Relaxed structures: MgRu2CoC

Superlattices of MgRu2CoC and MgIr2CoC were built with (100) interfaces. Each has n planes of Ru and then n of Ir, and n was varied. Each stands free: its atoms and lattice relaxed, so the two kinds of layer share one in-plane lattice. The two pure crystals are given unstrained, in the same structure.

MgRu2CoC (P4/mmm), relaxed in PBEsol (our DFT code):
{"group": "P4/mmm", "cell": {"a": 4.013, "c": 3.739}, "sites": [["C", "1d", 0.5, 0.5, 0.5], ["Co", "1c", 0.5, 0.5, 0], ["Mg", "1a", 0, 0, 0], ["Ru", "2e", 0, 0.5, 0.5]]}

MgRu2CoC (P4/mmm), relaxed in LDA (GPAW):
{"group": "P4/mmm", "cell": {"a": 3.98, "c": 3.717}, "sites": [["C", "1d", 0.5, 0.5, 0.5], ["Co", "1c", 0.5, 0.5, 0], ["Mg", "1a", 0, 0, 0], ["Ru", "2e", 0, 0.5, 0.5]]}

MgRu2CoC (P4/mmm), relaxed in BLYP (SIESTA):
{"group": "P4/mmm", "cell": {"a": 4.123, "c": 3.833}, "sites": [["C", "1d", 0.5, 0.5, 0.5], ["Co", "1c", 0.5, 0.5, 0], ["Mg", "1a", 0, 0, 0], ["Ru", "2e", 0, 0.5, 0.5]]}

MgIrRuCoC (Pmmm), 1 + 1 superlattice, relaxed in LDA (GPAW):
{"group": "Pmmm", "cell": {"a": 3.73, "b": 3.977, "c": 4.003}, "sites": [["C", "1h", 0.5, 0.5, 0.5], ["Co", "1g", 0, 0.5, 0.5], ["Ir", "1d", 0.5, 0, 0.5], ["Mg", "1a", 0, 0, 0], ["Ru", "1f", 0.5, 0.5, 0]]}

MgIrRuCoC (Pmmm), 1 + 1 superlattice, relaxed in r2SCAN (VASP):
{"group": "Pmmm", "cell": {"a": 3.759, "b": 4.032, "c": 4.061}, "sites": [["C", "1h", 0.5, 0.5, 0.5], ["Co", "1g", 0, 0.5, 0.5], ["Ir", "1d", 0.5, 0, 0.5], ["Mg", "1a", 0, 0, 0], ["Ru", "1f", 0.5, 0.5, 0]]}

MgIrRuCoC (Pmmm), 1 + 1 superlattice, relaxed in BLYP (SIESTA):
{"group": "Pmmm", "cell": {"a": 3.853, "b": 4.109, "c": 4.145}, "sites": [["C", "1h", 0.5, 0.5, 0.5], ["Co", "1g", 0, 0.5, 0.5], ["Ir", "1d", 0.5, 0, 0.5], ["Mg", "1a", 0, 0, 0], ["Ru", "1f", 0.5, 0.5, 0]]}

MgIrRuCoC (Pmm2), 2 + 2 superlattice, relaxed in r2SCAN (VASP):
{"group": "Pmm2", "cell": {"a": 3.759, "b": 4.046, "c": 8.097}, "sites": [["C", "1d", 0.5, 0.5, 0.2521], ["C", "1d", 0.5, 0.5, 0.7466], ["Co", "1b", 0, 0.5, 0.2493], ["Co", "1b", 0, 0.5, 0.7524], ["Ir", "1c", 0.5, 0, 0.7512], ["Ir", "1d", 0.5, 0.5, 0.0012], ["Mg", "1a", 0, 0, 0.0018], ["Mg", "1a", 0, 0, 0.4982], ["Ru", "1c", 0.5, 0, 0.2486], ["Ru", "1d", 0.5, 0.5, 0.4985]]}

MgIrRuCoC (Pmmm), 3 + 3 superlattice, relaxed in PBEsol (our DFT code):
{"group": "Pmmm", "cell": {"a": 3.753, "b": 4.028, "c": 12.059}, "sites": [["C", "1h", 0.5, 0.5, 0.5], ["C", "2t", 0.5, 0.5, 0.1641], ["Co", "1g", 0, 0.5, 0.5], ["Co", "2r", 0, 0.5, 0.1676], ["Ir", "1d", 0.5, 0, 0.5], ["Ir", "2t", 0.5, 0.5, 0.3325], ["Mg", "1a", 0, 0, 0], ["Mg", "2q", 0, 0, 0.3322], ["Ru", "1f", 0.5, 0.5, 0], ["Ru", "2s", 0.5, 0, 0.1683]]}

MgIrRuCoC (Pmmm), 3 + 3 superlattice, relaxed in r2SCAN (VASP):
{"group": "Pmmm", "cell": {"a": 3.759, "b": 4.052, "c": 12.135}, "sites": [["C", "1h", 0.5, 0.5, 0.5], ["C", "2t", 0.5, 0.5, 0.1635], ["Co", "1g", 0, 0.5, 0.5], ["Co", "2r", 0, 0.5, 0.1683], ["Ir", "1d", 0.5, 0, 0.5], ["Ir", "2t", 0.5, 0.5, 0.3323], ["Mg", "1a", 0, 0, 0], ["Mg", "2q", 0, 0, 0.3324], ["Ru", "1f", 0.5, 0.5, 0], ["Ru", "2s", 0.5, 0, 0.1687]]}

MgIrRuCoC (Pmm2), 4 + 4 superlattice, relaxed in PBEsol (our DFT code):
{"group": "Pmm2", "cell": {"a": 3.753, "b": 4.022, "c": 16.103}, "sites": [["C", "1d", 0.5, 0.5, 0.1275], ["C", "1d", 0.5, 0.5, 0.374], ["C", "1d", 0.5, 0.5, 0.6218], ["C", "1d", 0.5, 0.5, 0.8757], ["Co", "1b", 0, 0.5, 0.1233], ["Co", "1b", 0, 0.5, 0.3747], ["Co", "1b", 0, 0.5, 0.6269], ["Co", "1b", 0, 0.5, 0.8757], ["Ir", "1c", 0.5, 0, 0.6268], ["Ir", "1c", 0.5, 0, 0.8746], ["Ir", "1d", 0.5, 0.5, 0.0008], ["Ir", "1d", 0.5, 0.5, 0.75], ["Mg", "1a", 0, 0, 0.0007], ["Mg", "1a", 0, 0, 0.2495], ["Mg", "1a", 0, 0, 0.4996], ["Mg", "1a", 0, 0, 0.7505], ["Ru", "1c", 0.5, 0, 0.1233], ["Ru", "1c", 0.5, 0, 0.3755], ["Ru", "1d", 0.5, 0.5, 0.2499], ["Ru", "1d", 0.5, 0.5, 0.4991]]}

MgIrRuCoC (Pmm2), 4 + 4 superlattice, relaxed in r2SCAN (VASP):
{"group": "Pmm2", "cell": {"a": 3.759, "b": 4.046, "c": 16.209}, "sites": [["C", "1d", 0.5, 0.5, 0.128], ["C", "1d", 0.5, 0.5, 0.3736], ["C", "1d", 0.5, 0.5, 0.6209], ["C", "1d", 0.5, 0.5, 0.8757], ["Co", "1b", 0, 0.5, 0.1226], ["Co", "1b", 0, 0.5, 0.3751], ["Co", "1b", 0, 0.5, 0.6279], ["Co", "1b", 0, 0.5, 0.8758], ["Ir", "1c", 0.5, 0, 0.6274], ["Ir", "1c", 0.5, 0, 0.8745], ["Ir", "1d", 0.5, 0.5, 0.001], ["Ir", "1d", 0.5, 0.5, 0.75], ["Mg", "1a", 0, 0, 0.0005], ["Mg", "1a", 0, 0, 0.2496], ["Mg", "1a", 0, 0, 0.4997], ["Mg", "1a", 0, 0, 0.7506], ["Ru", "1c", 0.5, 0, 0.1228], ["Ru", "1c", 0.5, 0, 0.3757], ["Ru", "1d", 0.5, 0.5, 0.2499], ["Ru", "1d", 0.5, 0.5, 0.4988]]}

MgIr2CoC (P4/mmm), spin-polarized, relaxed in PBEsol (our DFT code):
{"group": "P4/mmm", "cell": {"a": 4.031, "c": 3.786}, "sites": [["C", "1d", 0.5, 0.5, 0.5], ["Co", "1c", 0.5, 0.5, 0], ["Ir", "2e", 0, 0.5, 0.5], ["Mg", "1a", 0, 0, 0]]}

MgIr2CoC (P4/mmm), spin-polarized, relaxed in LDA (GPAW):
{"group": "P4/mmm", "cell": {"a": 3.999, "c": 3.759}, "sites": [["C", "1d", 0.5, 0.5, 0.5], ["Co", "1c", 0.5, 0.5, 0], ["Ir", "2e", 0, 0.5, 0.5], ["Mg", "1a", 0, 0, 0]]}

MgIr2CoC (P4/mmm), spin-polarized, relaxed in BLYP (SIESTA) (doubtful):
{"group": "P4/mmm", "cell": {"a": 4.127, "c": 3.923}, "sites": [["C", "1d", 0.5, 0.5, 0.5], ["Co", "1c", 0.5, 0.5, 0], ["Ir", "2e", 0, 0.5, 0.5], ["Mg", "1a", 0, 0, 0]]}
